Monoclinic RuPdNi2Si2Ge2 from first principles

This crystal was modelled from PtPdNi2Ge4 (Pm; itself made from NiGe by substitution) by replacing 50% of the Ge by Si in an ordered pattern, then replacing Pt by Ru.

Method
We optimised the atoms and lattice with plane-wave PBEsol, keeping the symmetry. For comparison we relaxed it with the machine-learned potential PET-OMat-S and r2SCAN.

Computing times, on virtual CPUs of a shared Intel Xeon (Granite Rapids) server
Method | k-points | One run
PBEsol | 7×11×7 | 4 min on 2 CPUs
r2SCAN | 7×11×7 | 2.3 min on 2 CPUs
PET-OMat-S | n/a | under 1 s on 1 CPU
One run is the wall time to compute the 8-atom cell from scratch, at fixed geometry with those k-points, plus any analysis of its bands, orbitals and charges, which differs between methods.

The density of states is a broadened average over interpolated bands, and can be 20% or more from the value at the Fermi level itself. The properties listed below are for a state with no moment on Ni.

Properties
Property | PBEsol | PET-OMat-S | r2SCAN
Formation energy (eV/atom) | −0.484 | −0.391 | −0.397
Volume per atom (Å³) | 13.53 | 14.04 | 13.70
Bulk modulus (GPa) | n/a | 152 | n/a
Density of states at E_F (states/eV per atom) | 0.28 | n/a | 0.26

It has no band gap in PBEsol.

Stability
At 0 K, PET-OMat-S finds no imaginary vibration in a supercell of 16 atoms.

Structure
The crystal is monoclinic, Pm (No. 6), with a = 5.519 Å, b = 3.150 Å, c = 6.226 Å, β = 90.7°. Its sites are Ni 1a (0.509, 0, 0.306), 1b (0.502, 1/2, 0.685); Ge 1a (0.669, 0, 0.934), 1a (0.200, 0, 0.557); Si 1b (0.312, 1/2, 0.081), 1b (0.804, 1/2, 0.434); Pd 1b (0.002, 1/2, 0.804); Ru 1a (0.001, 0, 0.197).